Relaxed structures: VWN2

In VWN2, a fraction x of the V atoms was replaced by Ti. Every composition used one cell of 12 atoms with 3 of these sites, and the atoms and the lattice relaxed.

VWN2 (Imm2), relaxed in r2SCAN (VASP):
{"group": "Imm2", "cell": {"a": 2.818, "b": 5.503, "c": 4.861}, "sites": [["N", "4d", 0, 0.2505, 0.6669], ["V", "2b", 0, 0.5, 0.9978], ["W", "2a", 0, 0, 0.0017]]}

TiV2W3N6 (Imm2), relaxed in PBE (Quantum ESPRESSO):
{"group": "Imm2", "cell": {"a": 5.529, "b": 8.525, "c": 4.909}, "sites": [["N", "4c", 0.2493, 0, 0.3353], ["N", "8e", 0.2481, 0.1671, 0.8318], ["Ti", "2b", 0, 0.5, 0.5007], ["V", "4d", 0, 0.1651, 0.5024], ["W", "2a", 0, 0, 0.9991], ["W", "4d", 0, 0.3322, 0.9988]]}

Ti2VW3N6 (Imm2), relaxed in PBE (Quantum ESPRESSO):
{"group": "Imm2", "cell": {"a": 5.553, "b": 8.55, "c": 4.941}, "sites": [["N", "4c", 0.2459, 0.5, 0.1691], ["N", "8e", 0.2494, 0.166, 0.166], ["Ti", "4d", 0, 0.1679, 0.4981], ["V", "2b", 0, 0.5, 0.4957], ["W", "2a", 0, 0, 0.0029], ["W", "4d", 0, 0.3342, 0.0015]]}

TiWN2 (Imm2), relaxed in r2SCAN (VASP):
{"group": "Imm2", "cell": {"a": 2.848, "b": 5.58, "c": 4.959}, "sites": [["N", "4d", 0, 0.2535, 0.6668], ["Ti", "2b", 0, 0.5, 0.9958], ["W", "2a", 0, 0, 0.0039]]}

TiWN2 (Imm2), relaxed in PBE (Quantum ESPRESSO):
{"group": "Imm2", "cell": {"a": 2.856, "b": 5.592, "c": 4.97}, "sites": [["N", "4d", 0, 0.2534, 0.3331], ["Ti", "2b", 0, 0.5, 0.0039], ["W", "2a", 0, 0, 0.9966]]}
